Crystal record: Ca3Sc2Ni13 (R-3m)

The starting structure is that of Ca3Mg2Ni13 (R-3m), with Mg replaced by Sc.

Method
VASP relaxed the atoms and the lattice in PBE, with PBE PAW potentials (Ca_pv, Sc_sv, Ni_pv), a 520 eV cutoff, Gaussian smearing of 0.1 eV and 6×6×6 k-points along the computed cell's own vectors. The spins are collinear and spin–orbit coupling is left out, so no moment has an orbital part. An atom's moment is the part within a sphere round it, so the atoms' moments needn't add up to the cell's. In a test, a search of spin orders like the one below ended with antiparallel spins for three in four known antiferromagnets, and with parallel ones for seven in eight ferromagnets.

Computing times, on virtual CPUs of a shared Intel Xeon server
Method | k-points | Work | Runs | Total CPU time
PBE (VASP) | 6×6×6 | 1 cell of 18 atoms, relaxed | 4 | 14 h
A total includes any relaxation, mostly from another method's geometry, and further runs for band edges, spin states, other properties or references, whose cells and meshes can differ.

The PBE formation energy is against the pure elements, each relaxed by the same method, and has no fitted corrections. In a test on known compounds, such values lay typically 0.05 eV per atom from measured enthalpies, and over 0.18 in one case of ten. It doesn't show whether the crystal is stable against other compounds.

Results
Net spin moment of the 18-atom cell: PBE gives 1.90 μB
Formation energy: PBE gives −0.272 eV/atom
Volume: PBE gives 14.14 Å³ per atom

In PBE the state given has parallel spins, and no gap or one of under 0.1 eV. Its spins started with sizes of 1.5 μB on Ni. The crystal was first relaxed from a start with parallel spins, and two other patterns of signs were then tried at that geometry. The first state is the one given. The nearest other had no atom with a moment of 0.1 μB or more, with a net moment of 0.00 μB for this cell, and lay 1 meV per atom of Ni above it. So small a difference leaves the true order open. The relaxation kept the symmetry of the atoms and their starting spins. Any distortions of under 0.02 Å were then averaged out.

Structure
The crystal is trigonal (R-3m). Its 18-atom cell in extended XYZ format, in Å:
18
Lattice="-4.933 0 0 2.4665 -4.2721 0 2.4665 1.424 12.0755" pbc="T T T"
Ca 2.467 -1.424 6.038
Ca 0 -2.848 10.564
Ca 0 0 1.512
Sc 2.467 -1.424 9.359
Sc -2.467 -1.424 2.716
Ni 0 -2.848 6.058
Ni 0 0 6.017
Ni 1.231 0.711 8.024
Ni -1.231 0.711 8.024
Ni 0 -1.421 8.024
Ni -1.231 -3.559 4.051
Ni 1.231 -3.559 4.051
Ni 0 -1.427 4.051
Ni 0 -2.848 2.029
Ni 0 0 10.047
Ni -1.233 -2.136 0
Ni -2.467 0 0
Ni 1.233 -2.136 0

Spin moments in μB, in the same order of atoms:
PBE: −0.02 −0.02 −0.02 −0.04 −0.04 0.28 0.28 0.20 0.20 0.20 0.20 0.20 0.20 0.11 0.11 0.09 0.09 0.09